Relaxed structures: Si

A uniaxial stress strained pure Si along [0001]. Positive strain is tensile. The atoms and the rest of the lattice relaxed, so that the only stress is the imposed one.

Si (P63/mmc), relaxed in HSE12 (VASP):
{"group": "P6_3/mmc", "cell": {"a": 3.819, "c": 6.314}, "sites": [["Si", "4f", "1/3", "2/3", 0.0629]]}

Si (P63/mmc), -1% uniaxial strain along [0001], relaxed in r2SCAN (VASP):
{"group": "P6_3/mmc", "cell": {"a": 3.835, "c": 6.272}, "sites": [["Si", "4f", "1/3", "2/3", 0.0623]]}

Si (P63/mmc), -1% uniaxial strain along [0001], relaxed in PBEsol (VASP):
{"group": "P6_3/mmc", "cell": {"a": 3.833, "c": 6.262}, "sites": [["Si", "4f", "1/3", "2/3", 0.0622]]}

Si (P63/mmc), -1% uniaxial strain along [0001], relaxed in LDA (ABINIT):
{"group": "P6_3/mmc", "cell": {"a": 3.803, "c": 6.217}, "sites": [["Si", "4f", "1/3", "2/3", 0.0622]]}

Si (P63/mmc), -1% uniaxial strain along [0001], relaxed in HSE12 (VASP):
{"group": "P6_3/mmc", "cell": {"a": 3.825, "c": 6.251}, "sites": [["Si", "4f", "1/3", "2/3", 0.0622]]}

Si (P63/mmc), -1% uniaxial strain along [0001], relaxed in WC (SIESTA):
{"group": "P6_3/mmc", "cell": {"a": 3.847, "c": 6.292}, "sites": [["Si", "4f", "1/3", "2/3", 0.0623]]}

Si (P63/mmc), -0.5% uniaxial strain along [0001], relaxed in r2SCAN (VASP):
{"group": "P6_3/mmc", "cell": {"a": 3.832, "c": 6.304}, "sites": [["Si", "4f", "1/3", "2/3", 0.0627]]}

Si (P63/mmc), -0.5% uniaxial strain along [0001], relaxed in PBEsol (VASP):
{"group": "P6_3/mmc", "cell": {"a": 3.83, "c": 6.294}, "sites": [["Si", "4f", "1/3", "2/3", 0.0626]]}

Si (P63/mmc), -0.5% uniaxial strain along [0001], relaxed in LDA (ABINIT):
{"group": "P6_3/mmc", "cell": {"a": 3.8, "c": 6.248}, "sites": [["Si", "4f", "1/3", "2/3", 0.0626]]}

Si (P63/mmc), -0.5% uniaxial strain along [0001], relaxed in HSE12 (VASP):
{"group": "P6_3/mmc", "cell": {"a": 3.822, "c": 6.283}, "sites": [["Si", "4f", "1/3", "2/3", 0.0626]]}

Si (P63/mmc), -0.5% uniaxial strain along [0001], relaxed in WC (SIESTA):
{"group": "P6_3/mmc", "cell": {"a": 3.843, "c": 6.324}, "sites": [["Si", "4f", "1/3", "2/3", 0.0627]]}

Si (P63/mmc), +0.5% uniaxial strain along [0001], relaxed in r2SCAN (VASP):
{"group": "P6_3/mmc", "cell": {"a": 3.827, "c": 6.367}, "sites": [["Si", "4f", "1/3", "2/3", 0.0634]]}

Si (P63/mmc), +0.5% uniaxial strain along [0001], relaxed in PBEsol (VASP):
{"group": "P6_3/mmc", "cell": {"a": 3.823, "c": 6.357}, "sites": [["Si", "4f", "1/3", "2/3", 0.0633]]}

Si (P63/mmc), +0.5% uniaxial strain along [0001], relaxed in LDA (ABINIT):
{"group": "P6_3/mmc", "cell": {"a": 3.794, "c": 6.311}, "sites": [["Si", "4f", "1/3", "2/3", 0.0634]]}

Si (P63/mmc), +0.5% uniaxial strain along [0001], relaxed in HSE12 (VASP):
{"group": "P6_3/mmc", "cell": {"a": 3.817, "c": 6.346}, "sites": [["Si", "4f", "1/3", "2/3", 0.0633]]}

Si (P63/mmc), +0.5% uniaxial strain along [0001], relaxed in WC (SIESTA):
{"group": "P6_3/mmc", "cell": {"a": 3.838, "c": 6.387}, "sites": [["Si", "4f", "1/3", "2/3", 0.0634]]}

Si (P63/mmc), +1% uniaxial strain along [0001], relaxed in r2SCAN (VASP):
{"group": "P6_3/mmc", "cell": {"a": 3.824, "c": 6.399}, "sites": [["Si", "4f", "1/3", "2/3", 0.0637]]}

Si (P63/mmc), +1% uniaxial strain along [0001], relaxed in PBEsol (VASP):
{"group": "P6_3/mmc", "cell": {"a": 3.821, "c": 6.389}, "sites": [["Si", "4f", "1/3", "2/3", 0.0637]]}

Si (P63/mmc), +1% uniaxial strain along [0001], relaxed in LDA (ABINIT):
{"group": "P6_3/mmc", "cell": {"a": 3.791, "c": 6.342}, "sites": [["Si", "4f", "1/3", "2/3", 0.0637]]}

Si (P63/mmc), +1% uniaxial strain along [0001], relaxed in HSE12 (VASP):
{"group": "P6_3/mmc", "cell": {"a": 3.814, "c": 6.377}, "sites": [["Si", "4f", "1/3", "2/3", 0.0636]]}

Si (P63/mmc), +1% uniaxial strain along [0001], relaxed in WC (SIESTA):
{"group": "P6_3/mmc", "cell": {"a": 3.835, "c": 6.419}, "sites": [["Si", "4f", "1/3", "2/3", 0.0638]]}

Si (P63/mmc), +1% uniaxial strain along [0001], other dimensions held, relaxed in r2SCAN (VASP):
{"group": "P6_3/mmc", "cell": {"a": 3.83, "c": 6.399}, "sites": [["Si", "4f", "1/3", "2/3", 0.0636]]}

Si (P63/mmc), +1% uniaxial strain along [0001], other dimensions held, relaxed in PBEsol (VASP):
{"group": "P6_3/mmc", "cell": {"a": 3.827, "c": 6.389}, "sites": [["Si", "4f", "1/3", "2/3", 0.0636]]}

Si (P63/mmc), +1% uniaxial strain along [0001], other dimensions held, relaxed in LDA (ABINIT):
{"group": "P6_3/mmc", "cell": {"a": 3.797, "c": 6.342}, "sites": [["Si", "4f", "1/3", "2/3", 0.0636]]}

Si (P63/mmc), +1% uniaxial strain along [0001], other dimensions held, relaxed in HSE12 (VASP):
{"group": "P6_3/mmc", "cell": {"a": 3.819, "c": 6.377}, "sites": [["Si", "4f", "1/3", "2/3", 0.0635]]}

Si (P63/mmc), +1% uniaxial strain along [0001], other dimensions held, relaxed in WC (SIESTA):
{"group": "P6_3/mmc", "cell": {"a": 3.841, "c": 6.419}, "sites": [["Si", "4f", "1/3", "2/3", 0.0637]]}
